Crystal record: Sr3Sc2O5Te (P4/mmm)

The starting structure is a calculated one, made by putting other elements into a structure from the Materials Project or the Crystallography Open Database and relaxing it with the learned potential PET-OMat.

How was it computed?
r2SCAN: meta-GGA DFT (our DFT code), gave the structure
HSE06: hybrid DFT (our DFT code), at the r2SCAN geometry
PBEsol: plane-wave DFT (our DFT code), relaxed for itself
MACE-MPA-0: machine-learned potential, relaxed for itself

Computing times, on virtual CPUs of a shared AMD EPYC server
Method | k-points | One run
r2SCAN (our DFT code) | 6×6×2 | 31 s on 1 CPU
PBEsol (our DFT code) | 6×6×2 | 23 s on 1 CPU
r2SCAN+D3(BJ)-ATM (our DFT code) | 6×6×2 | 22 s on 1 CPU
B3PW91 (VASP) | 3×3×1 | not given
HSE06 (our DFT code) | 3×3×1 | 21 s on 1 CPU
HSE06+BSE (VASP) | 7×7×3 | not given
MACE-MPA-0 | n/a | under 1 s on 1 CPU
One run is the wall time to compute the 11-atom cell from scratch, at fixed geometry with those k-points, plus any analysis of its bands, orbitals and charges, which differs between methods. The time of a method with +BSE in its name includes its semilocal bands and screening, but not the run whose gap it borrows.

Spin-orbit coupling is left out of the properties listed below, though the crystal holds Te.

Where are the atoms?
The crystal is tetragonal (P4/mmm). Its primitive cell in extended XYZ format, in Å:
11
Lattice="4.1307 0 0 0 4.1307 0 0 0 11.1662" pbc="T T T"
O 2.065 2.065 0
O 0 2.065 2.205
O 0 2.065 8.961
O 2.065 0 2.205
O 2.065 0 8.961
Sc 2.065 2.065 1.963
Sc 2.065 2.065 9.203
Sr 0 0 0
Sr 0 0 3.694
Sr 0 0 7.473
Te 2.065 2.065 5.583

Sc has 5 O at 1.96 to 2.08 and 1 Te at 3.62 Å.

What is known of its stability?
At 0 K, r2SCAN finds a vibration that is very soft or unstable.

What does the calculation predict?
Property | r2SCAN | HSE06 | PBEsol | MACE-MPA-0
Band gap (eV) | 2.77 | 3.18 | 2.29 | n/a
Formation energy (eV/atom) | −3.228 | n/a | −3.016 | −3.034
Volume per atom (Å³) | 17.32 | n/a | 16.91 | 17.66
Bulk modulus (GPa) | n/a | n/a | 89 | 83
Harmonic-mean electron mass (m_e) | 0.483 | n/a | 0.458 | n/a
Long-wavelength refractive index | 2.16 | n/a | 2.28 | n/a
Shear modulus (GPa) | n/a | n/a | 48 | 45

In r2SCAN the gap is indirect; the valence edge is mainly Te p. Excitons were added by the Bethe-Salpeter equation (HSE06+BSE, in VASP), on r2SCAN bands moved rigidly to the gap of HSE06. The equation's k-mesh and limited bands can put its refractive index 5% off, or 10% near the absorption edge. HSE06's gap is often 1 to 3 eV too narrow in a wide-gap crystal, and about 1 eV in a thin film, which puts the excitons too low by as much, and an index up to 15% too high. In HSE06+BSE, the mean refractive index at 589 nm is 2.34.